Relaxed structures: NaH6TeO6F

In NaH6TeO6F, every Te atom was replaced by S or Se. Each began in the structure of NaH6TeO6F, and the atoms and the lattice relaxed within its symmetry.

NaH6TeO6F (R3), relaxed in PBE (ABINIT):
{"group": "R3", "cell": {"a": 6.149, "c": 13.557}, "sites": [["F", "3a", 0, 0, 0.5589], ["H", "9b", 0.0404, 0.2593, 0.5804], ["H", "9b", 0.1458, 0.7902, 0.8067], ["Na", "3a", 0, 0, 0.3795], ["O", "9b", 0.0472, 0.2849, 0.9202], ["O", "9b", 0.0736, 0.679, 0.7482], ["Te", "3a", 0, 0, 0.0019]]}

NaH6SeO6F (R3), held on the lattice of NaH6TeO6F, relaxed in PBE (ABINIT):
{"group": "R3", "cell": {"a": 6.149, "c": 13.558}, "sites": [["F", "3a", 0, 0, 0.563], ["H", "9b", 0.0612, 0.4611, 0.2548], ["H", "9b", 0.1662, 0.7918, 0.7976], ["Na", "3a", 0, 0, 0.3841], ["O", "9b", 0.0347, 0.2604, 0.9244], ["O", "9b", 0.0887, 0.6702, 0.7433], ["Se", "3a", 0, 0, 0.9995]]}
